Relaxed structures: TiSnS4

One point defect at a time was put into TiSnS4: Sn vacancy (site 2 of 2); S-on-Sn antisite (site 2 of 2). The perfect cell has 36 atoms. Its lattice was held, and the atoms relaxed.

A neutral Sn vacancy (site 2 of 2) in TiSnS4 (P3m1), 36-atom cell, spin-polarized, relaxed in rev-vdW-DF2 (VASP) (doubtful):
{"group": "P31m", "cell": {"a": 6.151, "c": 23.362}, "sites": [["S", "1a", 0, 0, 0.3756], ["S", "1a", 0, 0, 0.8725], ["S", "2b", "1/3", "2/3", 0.376], ["S", "2b", "1/3", "2/3", 0.8725], ["S", "3c", 0, 0.3274, 0.5015], ["S", "3c", 0, 0.3334, 0.0004], ["S", "3c", 0, 0.3335, 0.2445], ["S", "3c", 0, 0.3338, 0.7564], ["S", "3c", 0, 0.6667, 0.1168], ["S", "3c", 0, 0.6828, 0.6313], ["Sn", "2b", "1/3", "2/3", 0.5673], ["Sn", "3c", 0, 0.6667, 0.3105], ["Ti", "1a", 0, 0, 0.0589], ["Ti", "2b", "1/3", "2/3", 0.059], ["Ti", "3c", 0, 0.6667, 0.8143]]}

A neutral S-on-Sn antisite (site 2 of 2) in TiSnS4 (P3m1), 36-atom cell, relaxed in r2SCAN+D3(BJ) (VASP):
{"group": "P31m", "cell": {"a": 6.135, "c": 23.478}, "sites": [["S", "1a", 0, 0, 0.3724], ["S", "1a", 0, 0, 0.566], ["S", "1a", 0, 0, 0.8736], ["S", "2b", "1/3", "2/3", 0.3728], ["S", "2b", "1/3", "2/3", 0.8737], ["S", "3c", 0, 0.3165, 0.5038], ["S", "3c", 0, 0.3333, 0.0016], ["S", "3c", 0, 0.3336, 0.2446], ["S", "3c", 0, 0.3339, 0.7587], ["S", "3c", 0, 0.6667, 0.1167], ["S", "3c", 0, 0.6832, 0.6281], ["Sn", "2b", "1/3", "2/3", 0.566], ["Sn", "3c", 0, 0.6667, 0.3087], ["Ti", "1a", 0, 0, 0.0592], ["Ti", "2b", "1/3", "2/3", 0.0593], ["Ti", "3c", 0, 0.6665, 0.8163]]}

A neutral S-on-Sn antisite (site 2 of 2) in TiSnS4 (P3m1), 36-atom cell, relaxed in rev-vdW-DF2 (VASP):
{"group": "P31m", "cell": {"a": 6.151, "c": 23.362}, "sites": [["S", "1a", 0, 0, 0.3735], ["S", "1a", 0, 0, 0.5659], ["S", "1a", 0, 0, 0.8744], ["S", "2b", "1/3", "2/3", 0.374], ["S", "2b", "1/3", "2/3", 0.8745], ["S", "3c", 0, 0.3153, 0.5022], ["S", "3c", 0, 0.3334, 0.0012], ["S", "3c", 0, 0.3336, 0.2428], ["S", "3c", 0, 0.334, 0.7582], ["S", "3c", 0, 0.6667, 0.1175], ["S", "3c", 0, 0.6842, 0.6294], ["Sn", "2b", "1/3", "2/3", 0.5658], ["Sn", "3c", 0, 0.6667, 0.3084], ["Ti", "1a", 0, 0, 0.0594], ["Ti", "2b", "1/3", "2/3", 0.0596], ["Ti", "3c", 0, 0.6665, 0.8165]]}
